Computed properties of PbCd2Se2Te (P3m1)

PbCd2Se2Te was built from PbSn2Se2Te (P3m1; itself made from PbSn2Se3 by substitution) by replacing Sn by Cd.

How was it computed?
VASP relaxed the cell in r2SCAN, with PBE PAW potentials (Se, Cd, Te, Pb_d), a 450 eV cutoff, Gaussian smearing of 0.1 eV. That geometry also served for the hybrid HSE06 (VASP). A copy was also relaxed with PBEsol (VASP) and the machine-learned potential PET-OMAD-S.

Computing times, on virtual CPUs of a shared Intel Xeon server
Method | k-points | One run
r2SCAN (VASP) | 10×10×4 | not given
r2SCAN (GPAW) | 10×10×4 | 2.3 min on 6 CPUs
PBEsol (VASP) | 10×10×4 | not given
rSCAN (GPAW) | 10×10×4 | 4.1 min on 4 CPUs
SCAN+rVV10 (VASP) | 10×10×4 | not given
HSE06 (VASP) | 6×6×2 | not given
PET-OMAD-S | n/a | under 1 s on 1 CPU
One run is the wall time to compute the 6-atom cell from scratch, at fixed geometry with those k-points, plus any analysis of its bands, orbitals and charges, which differs between methods.

A machine-learned potential finds that this structure, once disturbed, distorts and gains at least 5 meV per atom. Spin-orbit coupling is left out of the properties listed below, though the crystal holds Pb and Te. The density of states is a broadened average over interpolated bands, and can be 20% or more from the value at the Fermi level itself.

What does the calculation predict?
Property | Method and value
Band gap (eV) | r2SCAN gives 0.09, HSE06 gives 0.33, PBEsol gives 0.00
Formation energy (eV/atom) | r2SCAN gives −0.566, PBEsol gives −0.415, PET-OMAD-S gives −0.411
Volume per atom (Å³) | r2SCAN gives 26.68, PBEsol gives 25.74, PET-OMAD-S gives 25.72
Bulk modulus (GPa) | PET-OMAD-S gives 56
Density of states at E_F (states/eV per atom) | PBEsol gives 0.09

What is known of its stability?
At 0 K, PET-OMAD-S finds no imaginary vibration in a supercell of 24 atoms.

Where are the atoms?
The crystal is trigonal (P3m1). Its primitive cell in extended XYZ format, in Å:
6
Lattice="4.2185 0 0 -2.1093 3.6533 0 0 0 10.3877" pbc="T T T"
Se 2.109 1.218 2.031
Se 0 2.436 5.142
Cd 2.109 1.218 6.677
Cd 0 0 3.514
Te 0 0 8.47
Pb 0 2.436 0.135